Crystal record: BaMgAu2Zn (C2)

BaMgAu2Zn was derived from BaMgAu2Zn (I-4m2) by rearranging the Mg and Zn atoms into a pattern of space group C2.

Structure relaxed by r2SCAN in the program VASP. Relaxed separately: PBEsol (VASP) and the machine-learned potential PET-OMat-S.

Computing times, on virtual CPUs of a shared Intel Xeon server
Method | k-points | One run
r2SCAN (VASP) | 6×6×6 | not given
r2SCAN (GPAW) | 6×6×6 | 62 min on 8 CPUs
PBEsol (VASP) | 6×6×6 | not given
PET-OMat-S | n/a | under 1 s on 1 CPU
One run is the wall time to compute the 15-atom cell from scratch, at fixed geometry with those k-points, plus any analysis of its bands, orbitals and charges, which differs between methods.

The density of states is a broadened average over interpolated bands, and can be 20% or more from the value at the Fermi level itself. The k-mesh alone can make changes of about 3% in the density of states, so its trend here is hardly resolved.

{"space_group": "C2 (No. 5)", "abc_angstrom": [6.286, 18.639, 6.882], "angles": [90, 117.08, 90], "sites": [["Mg", "2b", 0, 0.0839, 0.5], ["Mg", "2b", 0, 0.414, 0.5], ["Zn", "2b", 0, 0.7503, 0.5], ["Mg", "2b", 0, 0.5855, 0.5], ["Zn", "2b", 0, 0.9156, 0.5], ["Zn", "2b", 0, 0.2508, 0.5], ["Ba", "2a", 0, 0.9987, 0], ["Ba", "2a", 0, 0.3325, 0], ["Ba", "2a", 0, 0.6687, 0], ["Au", "4c", 0.1221, 0.1693, 0.2459], ["Au", "4c", 0.1235, 0.4989, 0.2441], ["Au", "4c", 0.1205, 0.8318, 0.2493]]}

Property | Method and value
Formation energy (eV/atom) | r2SCAN gives −0.605, PBEsol gives −0.538, PET-OMat-S gives −0.579
Volume per atom (Å³) | r2SCAN gives 23.93, PBEsol gives 23.15, PET-OMat-S gives 24.81
Bulk modulus (GPa) | PET-OMat-S gives 47
Density of states within 0.4 eV of E_F (states/eV per atom) | r2SCAN gives 0.45, PBEsol gives 0.47

It has no band gap in r2SCAN.

At 0 K, PET-OMat-S finds no imaginary vibration in a supercell of 60 atoms. In r2SCAN another ordering, of space group F222, lies 5 meV/atom lower.